Crystal record: Pt8PdCu2 (C2/m)

The starting structure is a calculated one from the Alexandria database (agm005924780).

Method
r2SCAN: meta-GGA DFT (our DFT code), gave the structure
HSE06: hybrid DFT (our DFT code), at the r2SCAN geometry
PBEsol: plane-wave DFT (our DFT code), relaxed for itself
PET-OMAD-S: machine-learned potential, relaxed for itself

Computing times, on virtual CPUs of a shared AMD EPYC server
Method | k-points | One run
r2SCAN (our DFT code) | 8×5×8 | 2.8 min on 1 CPU
r2SCAN (VASP) | 8×5×8 | not given
PBEsol (our DFT code) | 8×5×8 | 65 s on 2 CPUs
v2-sregTM (VASP) | 8×5×8 | not given
r2SCAN+rVV10 (our DFT code) | 8×5×8 | 97 s on 1 CPU
HISS (our DFT code) | 8×5×8 | 2 min on 12 CPUs
HSE06 (our DFT code) | 8×5×8 | 87 s on 12 CPUs
PET-OMAD-S | n/a | under 1 s on 1 CPU
One run is the wall time to compute the 11-atom cell from scratch, at fixed geometry with those k-points, plus any analysis of its bands, orbitals and charges, which differs between methods.

HSE06 tends to make a metal's bands too wide and its moments too large, so a GGA is often nearer to measurement. The density of states is a broadened average over interpolated bands, and can be 20% or more from the value at the Fermi level itself.

Structure
The crystal is monoclinic (C2/m). Its primitive cell in POSCAR format:
Pt8PdCu2
1.0
0 3.8808 0
-1.5847 0 5.9314
6.9902 -1.9404 -0.0102
Cu Pd Pt
2 1 8
Direct
0.2722 0.3657 0.5443
0.7278 0.6343 0.4557
0 0 0
0.0963 0.4542 0.1925
0.9037 0.5458 0.8075
0.1834 0.9112 0.3667
0.8166 0.0888 0.6333
0.3594 0.8058 0.7189
0.6406 0.1942 0.2811
0.4513 0.2752 0.9026
0.5487 0.7248 0.0974

Properties
Property | r2SCAN | HSE06 | PBEsol | PET-OMAD-S
Formation energy (eV/atom) | −0.088 | n/a | −0.068 | −0.074
Volume per atom (Å³) | 14.62 | n/a | 14.37 | 14.35
Bulk modulus (GPa) | n/a | n/a | 260 | 242
Density of states within 0.4 eV of E_F (states/eV per atom) | 1.10 | 0.75 | 1.17 | n/a
Shear modulus (GPa) | n/a | n/a | 76 | 66
Debye temperature from elasticity (K) | n/a | n/a | 277 | 258
Highest phonon at Γ (cm⁻¹) | n/a | n/a | 206 | 204

It has no band gap in r2SCAN, and the states at the Fermi level are mainly Pt d. It has none in HISS or HSE06 either.

Stability
At 0 K, PBEsol finds no imaginary vibration at the zone centre.